Relaxed structures: MnCoNi10

In MnCoNi10, every Co atom was replaced by Fe, Pd or Sn. Each began in the structure of MnCoNi10, and the atoms and the lattice relaxed within its symmetry.

MnCoNi10 (C2/m), spin-polarized, relaxed in SOGGA (VASP):
{"group": "C2/m", "cell": {"a": 6.93, "b": 6.939, "c": 5.489, "beta": 108.4}, "sites": [["Co", "2a", 0, 0, 0], ["Mn", "2b", 0, 0.5, 0], ["Ni", "4e", 0.25, 0.25, 0], ["Ni", "4i", 0.1662, 0, 0.6718], ["Ni", "4i", 0.1684, 0.5, 0.6662], ["Ni", "8j", 0.0838, 0.2482, 0.3351]]}

MnCoNi10 (C2/m), spin-polarized, relaxed in r2SCAN+rVV10 (our DFT code):
{"group": "C2/m", "cell": {"a": 6.993, "b": 6.995, "c": 5.506, "beta": 108.53}, "sites": [["Co", "2a", 0, 0, 0], ["Mn", "2b", 0, 0.5, 0], ["Ni", "4e", 0.25, 0.25, 0], ["Ni", "4i", 0.1649, 0, 0.6712], ["Ni", "4i", 0.1688, 0.5, 0.6644], ["Ni", "8j", 0.0842, 0.2475, 0.3363]]}

MnCoNi10 (C2/m), spin-polarized, relaxed in HSEsol (our DFT code) (doubtful: the cells may differ in a second way, such as a distortion that only some of them made, so their differences needn't come from the stated change):
{"group": "C2/m", "cell": {"a": 6.954, "b": 7.15, "c": 5.5, "beta": 108.08}, "sites": [["Co", "2a", 0, 0, 0], ["Mn", "2b", 0, 0.5, 0], ["Ni", "4e", 0.25, 0.25, 0], ["Ni", "4i", 0.1652, 0, 0.6636], ["Ni", "4i", 0.1659, 0.5, 0.6621], ["Ni", "8j", 0.0862, 0.247, 0.3369]]}

MnFeNi10 (C2/m), spin-polarized, relaxed in PBEsol (our DFT code):
{"group": "C2/m", "cell": {"a": 6.967, "b": 6.985, "c": 5.505, "beta": 108.43}, "sites": [["Fe", "2a", 0, 0, 0], ["Mn", "2b", 0, 0.5, 0], ["Ni", "4e", 0.25, 0.25, 0], ["Ni", "4i", 0.1666, 0, 0.6705], ["Ni", "4i", 0.1681, 0.5, 0.6683], ["Ni", "8j", 0.084, 0.2492, 0.3361]]}

MnFeNi10 (C2/m), spin-polarized, relaxed in r2SCAN+rVV10 (our DFT code):
{"group": "C2/m", "cell": {"a": 7.009, "b": 7.026, "c": 5.513, "beta": 108.54}, "sites": [["Fe", "2a", 0, 0, 0], ["Mn", "2b", 0, 0.5, 0], ["Ni", "4e", 0.25, 0.25, 0], ["Ni", "4i", 0.1654, 0, 0.6685], ["Ni", "4i", 0.1681, 0.5, 0.6655], ["Ni", "8j", 0.0844, 0.2484, 0.3378]]}

MnFeNi10 (C2/m), spin-polarized, relaxed in HSEsol (our DFT code):
{"group": "C2/m", "cell": {"a": 7.04, "b": 7.091, "c": 5.498, "beta": 108.86}, "sites": [["Fe", "2a", 0, 0, 0], ["Mn", "2b", 0, 0.5, 0], ["Ni", "4e", 0.25, 0.25, 0], ["Ni", "4i", 0.1627, 0, 0.668], ["Ni", "4i", 0.1681, 0.5, 0.6602], ["Ni", "8j", 0.0831, 0.2471, 0.3369]]}

MnFeNi10 (C2/m), spin-polarized, relaxed in HSE06 (our DFT code) (doubtful: the cells may differ in a second way, such as a distortion that only some of them made, so their differences needn't come from the stated change):
{"group": "C2/m", "cell": {"a": 7.131, "b": 7.336, "c": 5.539, "beta": 109.41}, "sites": [["Fe", "2a", 0, 0, 0], ["Mn", "2b", 0, 0.5, 0], ["Ni", "4e", 0.25, 0.25, 0], ["Ni", "4i", 0.1614, 0, 0.667], ["Ni", "4i", 0.1682, 0.5, 0.6578], ["Ni", "8j", 0.0819, 0.2459, 0.3366]]}

MnPdNi10 (C2/m), spin-polarized, relaxed in PBEsol (our DFT code):
{"group": "C2/m", "cell": {"a": 7.046, "b": 7.043, "c": 5.572, "beta": 108.48}, "sites": [["Mn", "2b", 0, 0.5, 0], ["Ni", "4e", 0.25, 0.25, 0], ["Ni", "4i", 0.1626, 0.5, 0.6603], ["Ni", "4i", 0.1686, 0, 0.6644], ["Ni", "8j", 0.085, 0.2524, 0.3402], ["Pd", "2a", 0, 0, 0]]}

MnPdNi10 (C2/m), spin-polarized, relaxed in r2SCAN+rVV10 (our DFT code):
{"group": "C2/m", "cell": {"a": 7.085, "b": 7.08, "c": 5.582, "beta": 108.6}, "sites": [["Mn", "2b", 0, 0.5, 0], ["Ni", "4e", 0.25, 0.25, 0], ["Ni", "4i", 0.1619, 0.5, 0.656], ["Ni", "4i", 0.1665, 0, 0.6629], ["Ni", "8j", 0.086, 0.2516, 0.3412], ["Pd", "2a", 0, 0, 0]]}

MnPdNi10 (C2/m), spin-polarized, relaxed in HSEsol (our DFT code):
{"group": "C2/m", "cell": {"a": 7.143, "b": 7.15, "c": 5.646, "beta": 109.42}, "sites": [["Mn", "2b", 0, 0.5, 0], ["Ni", "4e", 0.25, 0.25, 0], ["Ni", "4i", 0.1593, 0.5, 0.6566], ["Ni", "4i", 0.165, 0, 0.6617], ["Ni", "8j", 0.0893, 0.251, 0.3393], ["Pd", "2a", 0, 0, 0]]}

MnSnNi10 (C2/m), spin-polarized, relaxed in PBEsol (our DFT code):
{"group": "C2/m", "cell": {"a": 7.144, "b": 7.119, "c": 5.585, "beta": 108.65}, "sites": [["Mn", "2b", 0, 0.5, 0], ["Ni", "4e", 0.25, 0.25, 0], ["Ni", "4i", 0.1599, 0.5, 0.6627], ["Ni", "4i", 0.1703, 0, 0.6591], ["Ni", "8j", 0.0861, 0.255, 0.3439], ["Sn", "2a", 0, 0, 0]]}

MnSnNi10 (C2/m), spin-polarized, relaxed in SOGGA (VASP):
{"group": "C2/m", "cell": {"a": 7.124, "b": 7.101, "c": 5.569, "beta": 108.65}, "sites": [["Mn", "2b", 0, 0.5, 0], ["Ni", "4e", 0.25, 0.25, 0], ["Ni", "4i", 0.1599, 0.5, 0.6625], ["Ni", "4i", 0.1702, 0, 0.6588], ["Ni", "8j", 0.086, 0.2549, 0.3438], ["Sn", "2a", 0, 0, 0]]}

MnSnNi10 (C2/m), spin-polarized, relaxed in r2SCAN+rVV10 (our DFT code):
{"group": "C2/m", "cell": {"a": 7.164, "b": 7.123, "c": 5.619, "beta": 108.58}, "sites": [["Mn", "2b", 0, 0.5, 0], ["Ni", "4e", 0.25, 0.25, 0], ["Ni", "4i", 0.1604, 0.5, 0.6606], ["Ni", "4i", 0.1694, 0, 0.6587], ["Ni", "8j", 0.0864, 0.2539, 0.3456], ["Sn", "2a", 0, 0, 0]]}

MnSnNi10 (C2/m), spin-polarized, relaxed in HSEsol (our DFT code):
{"group": "C2/m", "cell": {"a": 7.251, "b": 7.231, "c": 5.546, "beta": 109.06}, "sites": [["Mn", "2b", 0, 0.5, 0], ["Ni", "4e", 0.25, 0.25, 0], ["Ni", "4i", 0.16, 0.5, 0.6562], ["Ni", "4i", 0.1685, 0, 0.6562], ["Ni", "8j", 0.0855, 0.2528, 0.3433], ["Sn", "2a", 0, 0, 0]]}
